Crystal record: KTlCu2Br4 (I222)

KTlCu2Br4 was built from KTlCu2Cl4 (I222) by replacing Cl by Br.

Our DFT code relaxed the cell in r2SCAN, with our DFT code's soft PAW datasets, plane waves to 500 eV, Gaussian smearing of 0.02 eV. A copy was also relaxed with the hybrid HSE06 (our DFT code), PBEsol (our DFT code) and the machine-learned potential MACE-MPA-0.

Computing times, on virtual CPUs of a shared AMD EPYC server
Method | k-points | One run
r2SCAN (our DFT code) | 5×5×5 | 76 s on 1 CPU
r2SCAN (GPAW) | 5×5×5 | not given
PBEsol (our DFT code) | 5×5×5 | 39 s on 1 CPU
SCAN (VASP) | 5×5×5 | not given
DD-RSH-CAM (VASP) | 3×3×3 | not given
HSE06 (our DFT code) | 3×3×3 | 1.7 min on 1 CPU
MACE-MPA-0 | n/a | under 1 s on 1 CPU
One run is the wall time to compute the 8-atom cell from scratch, at fixed geometry with those k-points, plus any analysis of its bands, orbitals and charges, which differs between methods. One run of DD-RSH-CAM (VASP) leaves out the run for its permittivity. Semilocal runs correct the energies, forces and stresses of HSE06 (our DFT code) for a coarse k-mesh, and a single run's time leaves them out.

Spin-orbit coupling is left out of the properties listed below, though the crystal holds Tl. The formation energy's elemental references include the Br2 molecule. The HSE06 k-mesh is coarse, which can put its gap about 0.05 eV off.

data_KTlCu2Br4
_symmetry_space_group_name_H-M 'I222'
_symmetry_Int_Tables_number 23
_cell_length_a 7.838
_cell_length_b 7.844
_cell_length_c 7.975
_cell_angle_alpha 90
_cell_angle_beta 90
_cell_angle_gamma 90
loop_
_atom_site_label
_atom_site_fract_x
_atom_site_fract_y
_atom_site_fract_z
Br1 0.3016 0.2029 0.285
K1 0 0 0
Cu1 0 0.5 0.1638
Tl1 0 0 0.5

Property | r2SCAN | HSE06 | PBEsol | MACE-MPA-0
Band gap (eV) | 2.62 | 3.79 | 2.32 | n/a
Formation energy (eV/atom) | −0.985 | −0.981 | −0.825 | −0.911
Volume per atom (Å³) | 30.64 | 32.71 | 29.23 | 34.20
Bulk modulus (GPa) | n/a | 10 | 13 | n/a
Harmonic-mean electron mass (m_e) | 5.880 | 0.569 | 3.792 | n/a
Harmonic-mean hole mass (m_e) | 2.09 | 1.43 | 2.12 | n/a

In r2SCAN the gap is indirect; the valence edge is mainly Cu d. The hybrid DD-RSH-CAM in the program VASP disagrees on the band gap, giving 5.17 eV. r2SCAN+D4 in our DFT code has no result, as its dispersion term jumps near this geometry.

At 0 K, r2SCAN finds no imaginary vibration at the zone centre, though PBEsol finds a vibration that is very soft or unstable.